Relaxed structures: Ti

Films of Ti with (110) faces were cut to different thicknesses. Each has the bulk's composition, and bare surfaces. The in-plane lattice was held at the bulk's, and all atoms relaxed.

The (110) surface of Ti (Fm-3m), 7.2 Å film, relaxed in PBEsol (Quantum ESPRESSO):
5
Lattice="4.0566 0 0 0 2.8684 0 0 0 18.7266" pbc="T T F"
Ti 2.028 1.434 6.611
Ti 0 0 7.917
Ti 2.028 1.434 9.363
Ti 0 0 10.81
Ti 2.028 1.434 12.116
